Relaxed structures: CuAuNiSn2

In CuAuNiSn2, every Au atom was replaced by Co, Ag or In. Each began in the structure of CuAuNiSn2, and the atoms and the lattice relaxed within its symmetry.

CuAuNiSn2 (P3m1), relaxed in SG4 (VASP):
{"group": "P3m1", "cell": {"a": 4.31, "c": 5.357}, "sites": [["Au", "1a", 0, 0, 0.0131], ["Cu", "1b", "1/3", "2/3", 0.7827], ["Ni", "1a", 0, 0, 0.512], ["Sn", "1b", "1/3", "2/3", 0.2746], ["Sn", "1c", "2/3", "1/3", 0.6676]]}

CuCoNiSn2 (P3m1), relaxed in r2SCAN (VASP):
{"group": "P3m1", "cell": {"a": 4.151, "c": 5.244}, "sites": [["Co", "1a", 0, 0, 0.9964], ["Cu", "1b", "1/3", "2/3", 0.7176], ["Ni", "1a", 0, 0, 0.498], ["Sn", "1b", "1/3", "2/3", 0.2374], ["Sn", "1c", "2/3", "1/3", 0.8007]]}

CuCoNiSn2 (P3m1), relaxed in PBEsol (VASP):
{"group": "P3m1", "cell": {"a": 4.135, "c": 5.207}, "sites": [["Co", "1a", 0, 0, 0.9957], ["Cu", "1b", "1/3", "2/3", 0.7212], ["Ni", "1a", 0, 0, 0.4976], ["Sn", "1b", "1/3", "2/3", 0.2388], ["Sn", "1c", "2/3", "1/3", 0.7967]]}

CuCoNiSn2 (P3m1), relaxed in SG4 (VASP):
{"group": "P3m1", "cell": {"a": 4.138, "c": 5.2}, "sites": [["Co", "1a", 0, 0, 0.9953], ["Cu", "1b", "1/3", "2/3", 0.7227], ["Ni", "1a", 0, 0, 0.4977], ["Sn", "1b", "1/3", "2/3", 0.2389], ["Sn", "1c", "2/3", "1/3", 0.7953]]}

CuAgNiSn2 (P3m1), relaxed in PBEsol (VASP):
{"group": "P3m1", "cell": {"a": 4.291, "c": 5.412}, "sites": [["Ag", "1a", 0, 0, 0.0095], ["Cu", "1b", "1/3", "2/3", 0.7903], ["Ni", "1a", 0, 0, 0.5084], ["Sn", "1b", "1/3", "2/3", 0.2799], ["Sn", "1c", "2/3", "1/3", 0.662]]}

CuAgNiSn2 (P3m1), relaxed in SG4 (VASP):
{"group": "P3m1", "cell": {"a": 4.291, "c": 5.404}, "sites": [["Ag", "1a", 0, 0, 0.0099], ["Cu", "1b", "1/3", "2/3", 0.7891], ["Ni", "1a", 0, 0, 0.5091], ["Sn", "1b", "1/3", "2/3", 0.2798], ["Sn", "1c", "2/3", "1/3", 0.6621]]}

CuInNiSn2 (P3m1), unstable to distortion according to a learned potential, relaxed in PBEsol (VASP):
{"group": "P3m1", "cell": {"a": 4.356, "c": 5.783}, "sites": [["Cu", "1b", "1/3", "2/3", 0.8248], ["In", "1a", 0, 0, 0.0009], ["Ni", "1a", 0, 0, 0.4761], ["Sn", "1b", "1/3", "2/3", 0.3058], ["Sn", "1c", "2/3", "1/3", 0.6424]]}

CuInNiSn2 (P3m1), unstable to distortion according to a learned potential, relaxed in SG4 (VASP):
{"group": "P3m1", "cell": {"a": 4.38, "c": 5.684}, "sites": [["Cu", "1b", "1/3", "2/3", 0.8169], ["In", "1a", 0, 0, 0.0012], ["Ni", "1a", 0, 0, 0.4856], ["Sn", "1b", "1/3", "2/3", 0.3033], ["Sn", "1c", "2/3", "1/3", 0.643]]}

CuInNiSn2 (P3m1), held on the lattice of CuAuNiSn2, relaxed in r2SCAN (VASP):
{"group": "P3m1", "cell": {"a": 4.334, "c": 5.407}, "sites": [["Cu", "1b", "1/3", "2/3", 0.8132], ["In", "1a", 0, 0, 0.0004], ["Ni", "1a", 0, 0, 0.4884], ["Sn", "1b", "1/3", "2/3", 0.3011], ["Sn", "1c", "2/3", "1/3", 0.647]]}

CuInNiSn2 (P3m1), held on the lattice of CuAuNiSn2, relaxed in PBEsol (VASP):
{"group": "P3m1", "cell": {"a": 4.315, "c": 5.363}, "sites": [["Cu", "1b", "1/3", "2/3", 0.8096], ["In", "1a", 0, 0, 0.0016], ["Ni", "1a", 0, 0, 0.4917], ["Sn", "1b", "1/3", "2/3", 0.2996], ["Sn", "1c", "2/3", "1/3", 0.6475]]}

CuInNiSn2 (P3m1), held on the lattice of CuAuNiSn2, relaxed in SG4 (VASP):
{"group": "P3m1", "cell": {"a": 4.31, "c": 5.356}, "sites": [["Cu", "1b", "1/3", "2/3", 0.8071], ["In", "1a", 0, 0, 0.0026], ["Ni", "1a", 0, 0, 0.4941], ["Sn", "1b", "1/3", "2/3", 0.2986], ["Sn", "1c", "2/3", "1/3", 0.6476]]}
